Relaxed structures: EuCl2

One point defect at a time was put into EuCl2: Cl vacancy (3-fold site); Li interstitial. The perfect cell has 24 atoms. Its lattice was held, and the atoms relaxed.

A neutral Cl vacancy (3-fold site) in EuCl2 (Pnma), 24-atom cell, spin-polarized, relaxed in PBEsol:
23
Lattice="-7.3621 -4.401 0 7.3621 -4.401 0 0 4.401 8.8308" pbc="T T T"
Cl -4.681 -5.467 0.686
Cl 2.681 -5.536 0.686
Eu -1.785 -5.502 0.989
Eu -1.785 -1.099 0.989
Cl 0.184 -7.702 1.479
Cl 0.216 -3.301 1.471
Cl 3.814 -3.301 2.986
Eu 1.818 -5.474 3.401
Eu 1.818 -1.127 3.401
Cl -1.11 -5.47 3.751
Cl -1.11 -1.131 3.751
Cl 1.045 1.1 5.038
Cl 0.999 -3.301 5.081
Eu -1.932 -3.301 5.397
Eu -1.864 1.1 5.411
Cl -3.875 -1.103 5.864
Cl 3.487 -1.098 5.864
Cl -0.12 -1.079 7.394
Cl -0.12 3.279 7.394
Eu 1.837 -3.301 7.816
Eu 1.851 1.1 7.823
Cl -2.606 1.1 8.17
Cl 4.75 1.1 8.168

A neutral Cl vacancy (3-fold site) in EuCl2 (Pnma), 24-atom cell, spin-polarized, relaxed in r2SCAN:
23
Lattice="-7.5068 -4.49 0 7.5068 -4.49 0 0 4.49 8.9663" pbc="T T T"
Cl 2.736 -5.654 0.704
Cl -4.771 -5.571 0.704
Eu -1.819 -5.623 0.986
Eu -1.819 -1.112 0.986
Cl 0.177 -7.857 1.486
Cl 0.21 -3.367 1.492
Cl 3.884 -3.367 3.034
Eu 1.866 -5.593 3.472
Eu 1.866 -1.142 3.472
Cl -1.13 -5.592 3.801
Cl -1.13 -1.143 3.801
Cl 1.063 1.122 5.129
Cl 1.005 -3.367 5.154
Eu -1.992 -3.367 5.437
Eu -1.898 1.122 5.489
Cl -3.949 -1.107 5.969
Cl 3.558 -1.138 5.969
Cl -0.112 -1.098 7.512
Cl -0.112 3.343 7.512
Eu 1.877 -3.367 7.934
Eu 1.884 1.122 7.967
Cl -2.651 1.122 8.301
Cl 4.84 1.122 8.277

A neutral Li interstitial in EuCl2 (Pnma), 24-atom cell, spin-polarized, relaxed in PBEsol:
25
Lattice="-7.3621 -4.401 0 7.3621 -4.401 0 0 4.401 8.8308" pbc="T T T"
Cl 2.397 -5.583 0.71
Cl -4.965 -5.419 0.71
Cl -0.241 -7.702 0.93
Eu -2.067 -5.51 1.041
Eu -2.067 -1.091 1.041
Cl -0.107 -3.301 1.46
Cl 3.948 -3.301 2.854
Cl -3.307 -3.301 3.007
Li -0.057 1.1 3.112
Eu 2.09 -5.504 3.529
Eu 2.09 -1.098 3.529
Cl -0.897 -5.665 3.717
Cl -0.897 -0.937 3.717
Cl 1.031 -3.301 5.007
Cl 1.199 1.1 5.229
Eu -1.816 -3.301 5.5
Eu -1.744 1.1 5.678
Cl 3.652 -1.213 5.87
Cl -3.71 -0.988 5.87
Cl -0.357 -1.087 7.279
Cl -0.357 3.288 7.279
Eu 1.758 -3.301 7.715
Eu 1.565 1.1 8.038
Cl 4.4 1.1 8.115
Cl -2.795 1.1 8.271

A neutral Li interstitial in EuCl2 (Pnma), 24-atom cell, spin-polarized, relaxed in r2SCAN:
25
Lattice="-7.5068 -4.49 0 7.5068 -4.49 0 0 4.49 8.9663" pbc="T T T"
Cl 2.45 -5.709 0.718
Cl -5.057 -5.516 0.718
Cl -0.271 -7.857 0.922
Eu -2.097 -5.622 1.033
Eu -2.097 -1.113 1.033
Cl -0.119 -3.367 1.494
Cl 3.987 -3.367 2.874
Cl -3.327 -3.367 3.067
Li -0.018 1.122 3.109
Eu 2.108 -5.675 3.594
Eu 2.108 -1.06 3.594
Cl -0.912 -5.826 3.767
Cl -0.912 -0.909 3.767
Cl 1.035 -3.367 5.076
Cl 1.234 1.122 5.401
Eu -1.848 -3.367 5.587
Eu -1.788 1.122 5.748
Cl 3.732 -1.249 5.951
Cl -3.775 -0.996 5.951
Cl -0.37 -1.109 7.402
Cl -0.37 3.354 7.402
Eu 1.801 -3.367 7.833
Eu 1.603 1.122 8.215
Cl 4.471 1.122 8.232
Cl -2.848 1.122 8.395
